Computed properties of Ca2MgY3Te3Se3 (Cm)

Ca2MgY3Te3Se3 was derived from CaYTeSe (R3m) by replacing 33.3% of the Ca by Mg in an ordered pattern.

Method
r2SCAN: meta-GGA DFT, gave the structure
HSE06: hybrid DFT, relaxed for itself
PBEsol: plane-wave DFT, relaxed for itself

Computing times, on virtual CPUs of a shared Intel Xeon server
Method | k-points | One run
r2SCAN | 5×5×4 | 4.1 min on 2 CPUs
PBEsol | 5×5×4 | 2.3 min on 2 CPUs
r2SCAN+SOC | 5×5×4 | 6.8 min on 4 CPUs
HSE06 | 5×5×4 | 3.8 min on 8 CPUs
One run is the wall time to compute the 12-atom cell from scratch, at fixed geometry with those k-points, plus any analysis of its bands, orbitals and charges, which differs between methods.

HSE06 tends to make a metal's bands too wide and its moments too large, so a GGA is often nearer to measurement. The density of states is a broadened average over interpolated bands, and can be 20% or more from the value at the Fermi level itself.

Properties
Property | r2SCAN | HSE06 | PBEsol
Formation energy (eV/atom) | −1.745 | −1.686 | −1.556
Volume per atom (Å³) | 26.77 | 26.60 | 25.81
Bulk modulus (GPa) | n/a | n/a | 59
Density of states within 0.4 eV of E_F (states/eV per atom) | 0.42 | 0.37 | 0.42
Shear modulus (GPa) | n/a | n/a | 33
Debye temperature from elasticity (K) | n/a | n/a | 279

It has no band gap in r2SCAN, and the states at the Fermi level are mainly Y d. It has none in HSE06 either.

Stability
At 0 K, r2SCAN finds no imaginary vibration at the zone centre. Its r2SCAN energy of mixing from CaYTeSe and MgYTeSe in the R3m structure is +9 meV/atom.

Structure
The crystal is monoclinic (Cm). Its primitive cell in POSCAR format:
Ca2MgY3Te3Se3
1.0
0.0065 7.2327 -0.0006
6.2734 3.622 -0.0013
-2.09 -1.2067 -7.0822
Mg Ca Se Y Te
1 2 3 3 3
Direct
0 0.0008 0.003
0.3317 0.3332 0.9981
0.6683 0.6649 0.9981
0 0.7551 0.2257
0.3197 0.0733 0.2209
0.6803 0.393 0.2209
0.3447 0.8128 0.4573
0.6553 0.1576 0.4573
0 0.4871 0.4572
0.6792 0.9105 0.7302
0 0.2294 0.724
0.3208 0.5897 0.7302